Computed properties of Nb3V2Te4 (Cm)

This crystal was built from Nb5Te4 (I4/m) by replacing 40% of the Nb by Ta in an ordered pattern, then replacing Ta by V.

The geometry is from PBEsol (420 eV cutoff) under symmetry constraints. Single-point runs followed with the hybrid HSE06. Values from r2SCAN follow a separate relaxation.

Computing times, on virtual CPUs of a shared AMD EPYC server
Method | k-points | One run
PBEsol | 9×9×9 | 2.1 min on 2 CPUs
r2SCAN | 9×9×9 | 1.9 min on 2 CPUs
HSE06 | 9×9×9 | 2.2 min on 16 CPUs
One run is the wall time to compute the 9-atom cell from scratch, at fixed geometry with those k-points, plus any analysis of its bands, orbitals and charges, which differs between methods.

HSE06 tends to make a metal's bands too wide and its moments too large, so a GGA is often nearer to measurement. The density of states is a broadened average over interpolated bands, and can be 20% or more from the value at the Fermi level itself.

The crystal is monoclinic (Cm). Its primitive cell in POSCAR format:
Nb3V2Te4
1.0
0 0 -3.5721
5.0684 -5.0345 -1.786
-5.067 -5.0332 1.786
Nb V Te
3 2 4
Direct
0.9977 0.0007 0.996
0.6203 0.0698 0.3104
0.686 0.6949 0.0669
0.3823 0.9292 0.6938
0.3079 0.3124 0.9281
0.7222 0.2205 0.665
0.2914 0.7733 0.3561
0.9349 0.3459 0.2157
0.0574 0.6533 0.7682

Formation energy (eV/atom): PBEsol gives −0.348, r2SCAN gives −0.364
Volume per atom (Å³): PBEsol gives 20.25, r2SCAN gives 21.38
Density of states at E_F (states/eV per atom): PBEsol gives 0.75, HSE06 gives 0.48, r2SCAN gives 0.79

It has no band gap in PBEsol, and the states at the Fermi level are mainly V d and Nb d. It has none in HSE06 either. The machine-learned potential PET-MAD-S 1.6 has no result, as it relaxes the parent to another structure.